Relaxed structures: Pt2Pd4Si3

The amount of Sb in Pt2Pd4Si3 was varied, by putting it in place of one Si atom (next to 5 Pd and 4 Pt) in cells of 36 and 18 atoms. In each cell the atoms and the lattice relaxed.

Pt2Pd4Si3 (Amm2), relaxed in r2SCAN (VASP):
{"group": "Amm2", "cell": {"a": 3.614, "b": 11.178, "c": 6.398}, "sites": [["Pd", "2a", 0, 0, 0.2614], ["Pd", "2b", 0.5, 0, 0.6001], ["Pd", "4e", 0.5, 0.191, 0.2091], ["Pt", "4d", 0, 0.1338, 0.8656], ["Si", "2b", 0.5, 0, 0.9933], ["Si", "4d", 0, 0.1667, 0.498]]}

Pt2Pd4Si3 (Amm2), relaxed in optB88-vdW (CP2K):
{"group": "Amm2", "cell": {"a": 3.647, "b": 11.288, "c": 6.469}, "sites": [["Pd", "2a", 0, 0, 0.2624], ["Pd", "2b", 0.5, 0, 0.5999], ["Pd", "4e", 0.5, 0.1917, 0.2082], ["Pt", "4d", 0, 0.1341, 0.8656], ["Si", "2b", 0.5, 0, 0.9932], ["Si", "4d", 0, 0.1667, 0.4985]]}

Sb substituting for Si (next to 5 Pd and 4 Pt) in Pt2Pd4Si3 (Amm2), 8.33% Sb, relaxed in r2SCAN (VASP):
{"group": "Amm2", "cell": {"a": 11.276, "b": 7.285, "c": 12.902}, "sites": [["Pd", "2a", 0, 0, 0.0482], ["Pd", "2a", 0, 0, 0.553], ["Pd", "2b", 0.5, 0, 0.2972], ["Pd", "2b", 0.5, 0, 0.7987], ["Pd", "4c", 0.1892, 0, 0.8744], ["Pd", "4c", 0.1968, 0, 0.3517], ["Pd", "4c", 0.3085, 0, 0.6022], ["Pd", "4c", 0.314, 0, 0.0996], ["Pd", "4d", 0, 0.2295, 0.3862], ["Pd", "4e", 0.5, 0.2465, 0.6283], ["Pt", "8f", 0.1424, 0.2373, 0.1806], ["Pt", "8f", 0.3691, 0.2485, 0.4305], ["Sb", "2a", 0, 0, 0.7536], ["Si", "2a", 0, 0, 0.2428], ["Si", "2b", 0.5, 0, 0.4947], ["Si", "2b", 0.5, 0, 0.9944], ["Si", "8f", 0.1709, 0.2401, 0.4992], ["Si", "8f", 0.338, 0.2471, 0.2479]]}

Sb substituting for Si (next to 5 Pd and 4 Pt) in Pt2Pd4Si3 (Amm2), 8.33% Sb, relaxed in PBEsol (Quantum ESPRESSO):
{"group": "Amm2", "cell": {"a": 11.242, "b": 7.158, "c": 12.896}, "sites": [["Pd", "2a", 0, 0, 0.0478], ["Pd", "2a", 0, 0, 0.5535], ["Pd", "2b", 0.5, 0, 0.2986], ["Pd", "2b", 0.5, 0, 0.8003], ["Pd", "4c", 0.1933, 0, 0.866], ["Pd", "4c", 0.1979, 0, 0.3507], ["Pd", "4c", 0.307, 0, 0.6015], ["Pd", "4c", 0.3124, 0, 0.0981], ["Pd", "4d", 0, 0.2301, 0.387], ["Pd", "4e", 0.5, 0.2465, 0.6301], ["Pt", "8f", 0.1423, 0.2362, 0.1805], ["Pt", "8f", 0.3691, 0.2482, 0.4318], ["Sb", "2a", 0, 0, 0.7531], ["Si", "2a", 0, 0, 0.2442], ["Si", "2b", 0.5, 0, 0.4968], ["Si", "2b", 0.5, 0, 0.9963], ["Si", "8f", 0.1706, 0.2428, 0.4991], ["Si", "8f", 0.3377, 0.2484, 0.2492]]}

Sb substituting for Si (next to 5 Pd and 4 Pt) in Pt2Pd4Si3 (Amm2), 16.7% Sb, relaxed in r2SCAN (VASP):
{"group": "Imm2", "cell": {"a": 7.397, "b": 11.386, "c": 6.448}, "sites": [["Pd", "2a", 0, 0, 0.6466], ["Pd", "2b", 0, 0.5, 0.1675], ["Pd", "4c", 0.2326, 0, 0.9854], ["Pd", "4d", 0, 0.1942, 0.0382], ["Pd", "4d", 0, 0.3153, 0.5147], ["Pt", "8e", 0.2366, 0.1397, 0.3917], ["Sb", "2b", 0, 0.5, 0.7616], ["Si", "2a", 0, 0, 0.2602], ["Si", "8e", 0.2431, 0.1662, 0.7552]]}

Sb substituting for Si (next to 5 Pd and 4 Pt) in Pt2Pd4Si3 (Amm2), 16.7% Sb, relaxed in PBEsol (Quantum ESPRESSO):
{"group": "Imm2", "cell": {"a": 7.23, "b": 11.374, "c": 6.455}, "sites": [["Pd", "2a", 0, 0, 0.8355], ["Pd", "2b", 0, 0.5, 0.3576], ["Pd", "4c", 0.2322, 0.5, 0.0192], ["Pd", "4d", 0, 0.1877, 0.4718], ["Pd", "4d", 0, 0.3038, 0.9564], ["Pt", "8e", 0.2363, 0.3596, 0.6101], ["Sb", "2a", 0, 0, 0.2406], ["Si", "2b", 0, 0.5, 0.7434], ["Si", "8e", 0.2434, 0.334, 0.2469]]}

Sb substituting for Si (next to 5 Pd and 4 Pt) in Pt2Pd4Si3 (Amm2), 16.7% Sb, relaxed in optB88-vdW (CP2K):
{"group": "Imm2", "cell": {"a": 7.488, "b": 11.515, "c": 6.526}, "sites": [["Pd", "2a", 0, 0, 0.6467], ["Pd", "2b", 0, 0.5, 0.1715], ["Pd", "4c", 0.2302, 0, 0.9843], ["Pd", "4d", 0, 0.1958, 0.0378], ["Pd", "4d", 0, 0.3158, 0.5125], ["Pt", "8e", 0.2339, 0.1408, 0.3925], ["Sb", "2b", 0, 0.5, 0.7634], ["Si", "2a", 0, 0, 0.2604], ["Si", "8e", 0.242, 0.1662, 0.7548]]}
